Relaxed structures: SrNiSi2

Films of SrNiSi2 with (10-10) faces were cut to different thicknesses. Each has the bulk's composition, and bare surfaces. Indices refer to the conventional cell of the ordered crystal (R-3m). The in-plane lattice was held at the bulk's, and all atoms relaxed.

SrNiSi2 (R-3m), relaxed in PBEsol:
{"group": "R-3m", "cell": {"a": 3.894, "c": 16.911}, "sites": [["Ni", "3b", 0, 0, 0.5], ["Si", "6c", 0, 0, 0.2049], ["Sr", "3a", 0, 0, 0]]}

SrNiSi2 (R-3m), relaxed in r2SCAN+rVV10:
{"group": "R-3m", "cell": {"a": 3.901, "c": 17.072}, "sites": [["Ni", "3b", 0, 0, 0.5], ["Si", "6c", 0, 0, 0.2041], ["Sr", "3a", 0, 0, 0]]}

The (10-10) surface of SrNiSi2 (R-3m), 4.5 Å film, relaxed in r2SCAN:
16
Lattice="3.9092 0 0 0 17.169 0 0 0 16.371" pbc="T T F"
Sr 1.955 10.294 6.781
Si 0 7.773 6.892
Sr 1.955 0.261 6.974
Si 1.955 6.323 6.956
Ni 1.955 4.079 7.188
Si 0 2.954 7.295
Si 1.955 13.918 7.327
Ni 0 14.977 7.753
Ni 1.955 7.915 8.618
Si 0 8.974 9.044
Si 1.955 2.769 9.076
Ni 0 1.644 9.183
Sr 0 5.462 9.397
Si 0 16.569 9.415
Si 1.955 15.119 9.479
Sr 0 12.598 9.59

The (10-10) surface of SrNiSi2 (R-3m), 4.5 Å film, relaxed in PBEsol:
16
Lattice="3.8936 0 0 0 16.9108 0 0 0 16.371" pbc="T T F"
Sr 1.947 10.182 6.783
Si 1.947 6.232 6.917
Si 0 7.688 6.866
Sr 1.947 0.235 7.022
Ni 1.947 4.007 7.17
Si 0 2.893 7.283
Si 1.947 13.676 7.342
Ni 0 14.738 7.777
Ni 1.947 7.81 8.594
Si 0 8.872 9.029
Si 1.947 2.743 9.088
Ni 0 1.63 9.201
Sr 0 5.402 9.349
Si 1.947 14.86 9.505
Si 0 16.316 9.454
Sr 0 12.365 9.588

The (10-10) surface of SrNiSi2 (R-3m), 4.5 Å film, relaxed in r2SCAN+rVV10:
16
Lattice="3.9011 0 0 0 17.0727 0 0 0 16.371" pbc="T T F"
Sr 1.951 10.263 6.763
Si 1.951 6.295 6.946
Si 0 7.745 6.884
Sr 1.951 0.249 6.978
Ni 1.951 4.057 7.184
Si 0 2.932 7.293
Si 1.951 13.818 7.336
Ni 0 14.877 7.765
Ni 1.951 7.886 8.606
Si 0 8.945 9.035
Si 1.951 2.759 9.078
Ni 0 1.634 9.187
Sr 0 5.442 9.393
Si 0 16.469 9.425
Si 1.951 15.019 9.487
Sr 0 12.5 9.608

The (10-10) surface of SrNiSi2 (R-3m), 5.6 Å film, relaxed in r2SCAN:
20
Lattice="3.9092 0 0 0 17.169 0 0 0 17.4947" pbc="T T F"
Si 1.955 8.227 6.441
Sr 1.955 11.429 6.512
Ni 1.955 2.779 6.72
Si 1.955 14.6 6.739
Sr 0 5.848 7.288
Si 0 2.366 7.648
Si 0 9.227 7.575
Ni 0 14.134 7.663
Sr 1.955 0 8.747
Si 1.955 3.794 8.653
Ni 1.955 8.585 8.747
Si 1.955 13.375 8.842
Ni 0 3.035 9.832
Si 0 14.803 9.847
Si 0 7.942 9.92
Sr 0 11.321 10.207
Si 1.955 2.569 10.755
Ni 1.955 14.39 10.775
Sr 1.955 5.74 10.983
Si 1.955 8.942 11.053

The (10-10) surface of SrNiSi2 (R-3m), 5.6 Å film, relaxed in PBEsol:
20
Lattice="3.8936 0 0 0 16.9108 0 0 0 17.4947" pbc="T T F"
Si 1.947 8.093 6.444
Sr 1.947 11.258 6.508
Ni 1.947 2.741 6.728
Si 1.947 14.401 6.735
Sr 0 5.762 7.313
Si 0 9.108 7.588
Si 0 2.319 7.659
Ni 0 13.9 7.66
Sr 1.947 0 8.747
Si 1.947 3.756 8.664
Ni 1.947 8.455 8.747
Si 1.947 13.155 8.831
Ni 0 3.01 9.835
Si 0 14.592 9.836
Si 0 7.803 9.906
Sr 0 11.149 10.182
Si 1.947 2.51 10.76
Ni 1.947 14.17 10.766
Sr 1.947 5.653 10.987
Si 1.947 8.818 11.05

The (10-10) surface of SrNiSi2 (R-3m), 5.6 Å film, relaxed in r2SCAN+rVV10:
20
Lattice="3.9011 0 0 0 17.0727 0 0 0 17.4947" pbc="T T F"
Si 1.951 8.179 6.443
Sr 1.951 11.373 6.502
Ni 1.951 2.769 6.717
Si 1.951 14.536 6.734
Sr 0 5.811 7.296
Si 0 2.352 7.647
Si 0 9.181 7.579
Ni 0 14.064 7.661
Sr 1.951 0 8.747
Si 1.951 3.766 8.661
Ni 1.951 8.536 8.747
Si 1.951 13.307 8.834
Ni 0 3.008 9.833
Si 0 14.72 9.848
Si 0 7.891 9.916
Sr 0 11.262 10.199
Si 1.951 2.536 10.761
Ni 1.951 14.304 10.778
Sr 1.951 5.7 10.993
Si 1.951 8.893 11.052

The (10-10) surface of SrNiSi2 (R-3m), 6.7 Å film, relaxed in r2SCAN:
24
Lattice="3.9092 0 0 0 17.169 0 0 0 18.6184" pbc="T T F"
Ni 1.955 3.02 6.591
Si 1.955 8.221 6.588
Sr 1.955 11.387 6.62
Si 1.955 14.513 6.612
Si 0 2.531 7.419
Sr 0 5.83 7.35
Ni 0 14.256 7.628
Si 0 9.24 7.707
Sr 1.955 0.073 8.368
Si 1.955 3.605 8.717
Ni 1.955 8.504 8.917
Si 1.955 13.55 8.865
Ni 0 2.942 9.701
Si 0 15.065 9.754
Si 0 7.841 9.902
Sr 0 11.373 10.25
Si 1.955 2.206 10.912
Ni 1.955 14.359 10.99
Si 1.955 8.915 11.199
Sr 1.955 5.616 11.268
Sr 0 0.059 11.998
Si 0 3.225 12.031
Ni 0 8.426 12.027
Si 0 14.102 12.006

The (10-10) surface of SrNiSi2 (R-3m), 6.7 Å film, relaxed in PBEsol:
24
Lattice="3.8936 0 0 0 16.9108 0 0 0 18.6184" pbc="T T F"
Ni 1.947 3.003 6.607
Si 1.947 8.088 6.575
Sr 1.947 11.225 6.627
Si 1.947 14.321 6.616
Si 0 2.474 7.438
Sr 0 5.734 7.357
Ni 0 14.019 7.636
Si 0 9.112 7.707
Sr 1.947 0.079 8.402
Si 1.947 3.583 8.736
Ni 1.947 8.378 8.902
Si 1.947 13.334 8.867
Ni 0 2.896 9.716
Si 0 14.851 9.752
Si 0 7.691 9.882
Sr 0 11.194 10.216
Si 1.947 2.162 10.911
Ni 1.947 14.165 10.983
Si 1.947 8.8 11.181
Sr 1.947 5.54 11.262
Sr 0 0.049 11.991
Si 0 3.186 12.043
Ni 0 8.271 12.012
Si 0 13.864 12.003

The (10-10) surface of SrNiSi2 (R-3m), 6.7 Å film, relaxed in r2SCAN+rVV10:
24
Lattice="3.9011 0 0 0 17.0727 0 0 0 18.6184" pbc="T T F"
Ni 1.951 3.002 6.598
Si 1.951 8.173 6.581
Sr 1.951 11.334 6.605
Si 1.951 14.451 6.607
Si 0 2.508 7.43
Sr 0 5.793 7.353
Ni 0 14.186 7.63
Si 0 9.194 7.702
Sr 1.951 0.07 8.388
Si 1.951 3.587 8.724
Ni 1.951 8.458 8.908
Si 1.951 13.478 8.856
Ni 0 2.924 9.71
Si 0 14.977 9.762
Si 0 7.794 9.895
Sr 0 11.312 10.23
Si 1.951 2.188 10.916
Ni 1.951 14.268 10.988
Si 1.951 8.874 11.188
Sr 1.951 5.589 11.265
Sr 0 0.048 12.013
Si 0 3.208 12.038
Ni 0 8.38 12.02
Si 0 14.004 12.011
